Relaxed structures: NiAs2

Films of NiAs2 with (010) faces were cut to different thicknesses. Each has the bulk's composition, and bare surfaces. The in-plane lattice was held at the bulk's, and all atoms relaxed.

The (010) surface of NiAs2 (Pnnm), 5.8 Å film, relaxed in PBEsol (VASP):
6
Lattice="4.7285 0 0 0 3.5264 0 0 0 17.4023" pbc="T T F"
As 1.29 1.763 6.591
Ni 0.074 0 7.426
As 3.365 1.763 7.839
As 1.001 0 9.563
Ni 2.438 1.763 9.977
As 3.655 0 10.811
